Tetragonal HfNbNi2 from first principles

This crystal was derived from ScTaNi2 (P4/mmm; itself made from CuZr by substitution) by replacing Sc by Hf, then replacing Ta by Nb.

We optimised the atoms and lattice with plane-wave PBEsol in GPAW, keeping the symmetry. We then ran r2SCAN (VASP) on the result. For comparison we relaxed it with the machine-learned potential SevenNet-l3i5.

Computing times, on virtual CPUs of a shared server
Method | k-points | One run
PBEsol (GPAW) | 11×11×6 | 99 s on 2 CPUs
r2SCAN (VASP) | 11×11×6 | not given
SevenNet-l3i5 | n/a | under 1 s on 1 CPU
One run is the wall time to compute the 4-atom cell from scratch, at fixed geometry with those k-points, plus any analysis of its bands, orbitals and charges, which differs between methods.

A machine-learned potential finds that this structure, once disturbed, distorts and gains at least 98 meV per atom. Relaxed with PBEsol (VASP) in place of PBEsol (GPAW), this cell has a mean distance from the Ta site to its 8 nearest neighbours of 2.69 Å in place of 2.62 Å, so its geometry is uncertain. The density of states is a broadened average over interpolated bands, and can be 20% or more from the value at the Fermi level itself. The properties listed below are for a state with no moment on Ni. The Fermi velocity is from interpolated bands, which at times puts it 10 to 20% too low.

Formation energy (eV/atom): PBEsol gives −0.224, SevenNet-l3i5 gives −0.283
Volume per atom (Å³): PBEsol gives 14.78, SevenNet-l3i5 gives 15.48
Bulk modulus (GPa): SevenNet-l3i5 gives 172
Density of states at E_F (states/eV per atom): PBEsol gives 1.14, r2SCAN gives 1.04
Highest phonon at Γ (cm⁻¹): SevenNet-l3i5 gives 256
Mean Fermi velocity (10⁵ m/s): PBEsol gives 3.1, r2SCAN gives 3.3

It has no band gap in PBEsol, and the states at the Fermi level are mainly Ni d and Nb d.

At 0 K, PBEsol in the program VASP finds no imaginary vibration at the zone centre, though SevenNet-l3i5 finds it unstable, with imaginary vibration in a supercell of 16 atoms (down to 90i cm⁻¹).

Tetragonal, P4/mmm (No. 123), with a = 3.078 Å, c = 6.239 Å
Hf 1d (1/2, 1/2, 1/2)
Ni 2g (0, 0, 0.234)
Nb 1c (1/2, 1/2, 0)